Computed properties of B3N2As (P-6m2)

This crystal was modelled from B3N2P (P-6m2; itself made from BN by substitution) by replacing P by As.

Method
rev-vdW-DF2: plane-wave DFT (VASP), gave the structure

Computing times, on virtual CPUs of a shared server
Method | k-points | One run
rev-vdW-DF2 (VASP) | 13×13×2 | 2.5 min on 1 CPU
One run is the wall time to compute the 12-atom cell from scratch, at fixed geometry with those k-points, plus any analysis of its bands, orbitals and charges, which differs between methods.

An atom moved by 1.3 Å as the cell relaxed, so its bonds may not be those that it was built with. A machine-learned potential finds that this structure, once disturbed, distorts and gains at least 422 meV per atom. The density of states is a broadened average over interpolated bands, and can be 20% or more from the value at the Fermi level itself.

Structure
data_B3N2As
_symmetry_space_group_name_H-M 'P-6m2'
_symmetry_Int_Tables_number 187
_cell_length_a 2.553
_cell_length_b 2.553
_cell_length_c 23.785
_cell_angle_alpha 90
_cell_angle_beta 90
_cell_angle_gamma 120
loop_
_atom_site_label
_atom_site_fract_x
_atom_site_fract_y
_atom_site_fract_z
B1 0.6667 0.3333 0.1366
B2 0.6667 0.3333 0.3618
B3 0.6667 0.3333 0
B4 0.6667 0.3333 0.5
N1 0.3333 0.6667 0.362
N2 0.3333 0.6667 0
N3 0 0 0.5
As1 0 0 0.217

Properties
Property | rev-vdW-DF2
Formation energy (eV/atom) | −0.219
Volume per atom (Å³) | 11.19
Density of states within 0.4 eV of E_F (states/eV per atom) | 0.13

It has no band gap in rev-vdW-DF2, and the states at the Fermi level are mainly As p, B s and B p.